Computed properties of Mg3CdTi4N8 (P1)

Mg3CdTi4N8 was built from ZnTiN2 (Pna21) by replacing Zn by Cd, then replacing 75% of the Cd by Mg in an ordered pattern.

The geometry is from HSE06 (VASP, 520 eV cutoff). Values from r2SCAN (VASP) and the machine-learned potential PET-OMat-S+D3(BJ) follow a separate relaxation.

Computing times, on virtual CPUs of a shared Intel Xeon server
Method | k-points | One run
HSE06 (VASP) | 3×3×3 | 22 min on 16 CPUs
r2SCAN (VASP) | 4×4×4 | 3.1 min on 4 CPUs
SCAN (VASP) | 4×4×4 | 16 min on 1 CPU
TASK (VASP) | 4×4×4 | 43 min on 1 CPU
DD-RSH-CAM (VASP) | 2×2×3 | 6.4 min on 8 CPUs
PET-OMat-S+D3(BJ) | n/a | under 1 s on 1 CPU
One run is the wall time to compute the 16-atom cell from scratch, at fixed geometry with those k-points, plus any analysis of its bands, orbitals and charges, which differs between methods. One run of DD-RSH-CAM (VASP) leaves out the run for its permittivity. Semilocal runs correct the energies, forces and stresses of HSE06 (VASP) for a coarse k-mesh, and a single run's time leaves them out.

The HSE06 k-mesh is coarse, which can put its gap about 0.1 eV off.

The crystal is triclinic, P1 (No. 1), with a = 5.200 Å, b = 5.768 Å, c = 6.762 Å, α = 89.9°, β = 89.9°, γ = 90.0°. Its sites are N (0.635, 0.066, 0.610), (0.139, 0.959, 0.388), (0.138, 0.423, 0.096), (0.634, 0.566, 0.892), (0.600, 0.097, 0.140), (0.100, 0.900, 0.858), (0.103, 0.394, 0.654), (0.570, 0.598, 0.360); Ti (0.002, 0.078, 0.629), (0.502, 0.927, 0.374), (0.501, 0.419, 0.124), (0.001, 0.578, 0.874); Mg (0.008, 0.085, 0.118), (0.510, 0.913, 0.877), (0.508, 0.412, 0.627); Cd (0.007, 0.586, 0.378).

Property | HSE06 | r2SCAN | PET-OMat-S+D3(BJ)
Band gap (eV) | 3.27 | 2.49 | n/a
Formation energy (eV/atom) | −1.264 | −1.372 | −1.230
Volume per atom (Å³) | 12.68 | 12.77 | 12.68
Bulk modulus (GPa) | n/a | n/a | 142
Harmonic-mean electron mass (m_e) | n/a | 1.233 | n/a
Harmonic-mean hole mass (m_e) | n/a | 0.96 | n/a

In HSE06 the gap is indirect; the conduction edge is mainly Ti d.

At 0 K, PET-OMat-S+D3(BJ) finds no imaginary vibration in a supercell of 32 atoms.